Relaxed structures: Co6HfZr2Si6

Biaxial strain was applied to Co6HfZr2Si6 in the (001) plane. Positive strain is tensile. Indices refer to the conventional cell of the ordered crystal (C2/m). On the tetragonal axes of the simpler crystal in which Zr and Hf aren't told apart, (001) is of the type {114}. The atoms and the rest of the lattice relaxed, so that the only stress is the imposed one.

Co6HfZr2Si6 (C2/m), relaxed in r2SCAN (VASP):
{"group": "C2/m", "cell": {"a": 14.21, "b": 5.251, "c": 5.46, "beta": 103.64}, "sites": [["Co", "4h", 0, 0.2507, 0.5], ["Co", "8j", 0.1662, 0.2503, 0.834], ["Hf", "2b", 0, 0.5, 0], ["Si", "4i", 0.0405, 0, 0.8366], ["Si", "4i", 0.1259, 0.5, 0.496], ["Si", "4i", 0.2077, 0.5, 0.17], ["Zr", "4i", 0.1667, 0, 0.3334]]}

Co6HfZr2Si6 (C2/m), relaxed in PBEsol (VASP):
{"group": "C2/m", "cell": {"a": 14.174, "b": 5.233, "c": 5.45, "beta": 103.75}, "sites": [["Co", "4h", 0, 0.2507, 0.5], ["Co", "8j", 0.1662, 0.2503, 0.8342], ["Hf", "2b", 0, 0.5, 0], ["Si", "4i", 0.0404, 0, 0.8371], ["Si", "4i", 0.1261, 0.5, 0.4957], ["Si", "4i", 0.2077, 0.5, 0.1709], ["Zr", "4i", 0.1667, 0, 0.3335]]}

Co6HfZr2Si6 (C2/m), -1.6% biaxial strain in the (001) plane, relaxed in r2SCAN (VASP):
{"group": "C2/m", "cell": {"a": 13.983, "b": 5.167, "c": 5.51, "beta": 103.4}, "sites": [["Co", "4h", 0, 0.2491, 0.5], ["Co", "8j", 0.1662, 0.2517, 0.8342], ["Hf", "2b", 0, 0.5, 0], ["Si", "4i", 0.0397, 0, 0.8363], ["Si", "4i", 0.1267, 0.5, 0.4967], ["Si", "4i", 0.2069, 0.5, 0.1698], ["Zr", "4i", 0.1666, 0, 0.3335]]}

Co6HfZr2Si6 (C2/m), -1.6% biaxial strain in the (001) plane, relaxed in PBEsol (VASP):
{"group": "C2/m", "cell": {"a": 13.947, "b": 5.149, "c": 5.503, "beta": 103.52}, "sites": [["Co", "4h", 0, 0.249, 0.5], ["Co", "8j", 0.1662, 0.2519, 0.8343], ["Hf", "2b", 0, 0.5, 0], ["Si", "4i", 0.0395, 0, 0.8367], ["Si", "4i", 0.127, 0.5, 0.4964], ["Si", "4i", 0.2068, 0.5, 0.1706], ["Zr", "4i", 0.1667, 0, 0.3335]]}

Co6HfZr2Si6 (C2/m), -0.8% biaxial strain in the (001) plane, relaxed in r2SCAN (VASP):
{"group": "C2/m", "cell": {"a": 14.097, "b": 5.209, "c": 5.485, "beta": 103.52}, "sites": [["Co", "4h", 0, 0.2499, 0.5], ["Co", "8j", 0.1662, 0.251, 0.8341], ["Hf", "2b", 0, 0.5, 0], ["Si", "4i", 0.0401, 0, 0.8365], ["Si", "4i", 0.1263, 0.5, 0.4964], ["Si", "4i", 0.2073, 0.5, 0.17], ["Zr", "4i", 0.1666, 0, 0.3334]]}

Co6HfZr2Si6 (C2/m), -0.8% biaxial strain in the (001) plane, relaxed in PBEsol (VASP):
{"group": "C2/m", "cell": {"a": 14.06, "b": 5.191, "c": 5.476, "beta": 103.64}, "sites": [["Co", "4h", 0, 0.2498, 0.5], ["Co", "8j", 0.1662, 0.2511, 0.8343], ["Hf", "2b", 0, 0.5, 0], ["Si", "4i", 0.04, 0, 0.837], ["Si", "4i", 0.1265, 0.5, 0.496], ["Si", "4i", 0.2072, 0.5, 0.1708], ["Zr", "4i", "1/6", 0, 0.3335]]}

Co6HfZr2Si6 (C2/m), +0.8% biaxial strain in the (001) plane, relaxed in r2SCAN (VASP):
{"group": "C2/m", "cell": {"a": 14.325, "b": 5.293, "c": 5.435, "beta": 103.74}, "sites": [["Co", "4h", 0, 0.2515, 0.5], ["Co", "8j", 0.1662, 0.2495, 0.834], ["Hf", "2b", 0, 0.5, 0], ["Si", "4i", 0.0409, 0, 0.8368], ["Si", "4i", 0.1255, 0.5, 0.4958], ["Si", "4i", 0.2081, 0.5, 0.1702], ["Zr", "4i", 0.1666, 0, 0.3335]]}

Co6HfZr2Si6 (C2/m), +0.8% biaxial strain in the (001) plane, relaxed in PBEsol (VASP):
{"group": "C2/m", "cell": {"a": 14.287, "b": 5.275, "c": 5.423, "beta": 103.82}, "sites": [["Co", "4h", 0, 0.2516, 0.5], ["Co", "8j", 0.1662, 0.2494, 0.8341], ["Hf", "2b", 0, 0.5, 0], ["Si", "4i", 0.0408, 0, 0.8372], ["Si", "4i", 0.1257, 0.5, 0.4955], ["Si", "4i", 0.2081, 0.5, 0.1709], ["Zr", "4i", "1/6", 0, 0.3335]]}

Co6HfZr2Si6 (C2/m), +1.6% biaxial strain in the (001) plane, relaxed in r2SCAN (VASP):
{"group": "C2/m", "cell": {"a": 14.438, "b": 5.335, "c": 5.411, "beta": 103.84}, "sites": [["Co", "4h", 0, 0.2524, 0.5], ["Co", "8j", 0.1662, 0.2487, 0.8339], ["Hf", "2b", 0, 0.5, 0], ["Si", "4i", 0.0413, 0, 0.8369], ["Si", "4i", 0.1252, 0.5, 0.4956], ["Si", "4i", 0.2085, 0.5, 0.1702], ["Zr", "4i", 0.1666, 0, 0.3335]]}

Co6HfZr2Si6 (C2/m), +1.6% biaxial strain in the (001) plane, relaxed in PBEsol (VASP):
{"group": "C2/m", "cell": {"a": 14.4, "b": 5.316, "c": 5.396, "beta": 103.87}, "sites": [["Co", "4h", 0, 0.2525, 0.5], ["Co", "8j", 0.1662, 0.2486, 0.8341], ["Hf", "2b", 0, 0.5, 0], ["Si", "4i", 0.0412, 0, 0.8372], ["Si", "4i", 0.1253, 0.5, 0.4954], ["Si", "4i", 0.2085, 0.5, 0.1709], ["Zr", "4i", 0.1667, 0, 0.3335]]}

Co6HfZr2Si6 (C2/m), +1.6% biaxial strain in the (001) plane, other dimensions held, relaxed in r2SCAN (VASP):
{"group": "C2/m", "cell": {"a": 14.438, "b": 5.335, "c": 5.465, "beta": 103.85}, "sites": [["Co", "4h", 0, 0.2517, 0.5], ["Co", "8j", 0.1662, 0.2493, 0.834], ["Hf", "2b", 0, 0.5, 0], ["Si", "4i", 0.0411, 0, 0.8365], ["Si", "4i", 0.1254, 0.5, 0.4961], ["Si", "4i", 0.2083, 0.5, 0.1698], ["Zr", "4i", 0.1666, 0, 0.3335]]}

Co6HfZr2Si6 (C2/m), +1.6% biaxial strain in the (001) plane, other dimensions held, relaxed in PBEsol (VASP):
{"group": "C2/m", "cell": {"a": 14.4, "b": 5.316, "c": 5.455, "beta": 103.96}, "sites": [["Co", "4h", 0, 0.2518, 0.5], ["Co", "8j", 0.1662, 0.2493, 0.8342], ["Hf", "2b", 0, 0.5, 0], ["Si", "4i", 0.041, 0, 0.8369], ["Si", "4i", 0.1256, 0.5, 0.4959], ["Si", "4i", 0.2082, 0.5, 0.1706], ["Zr", "4i", 0.1667, 0, 0.3336]]}
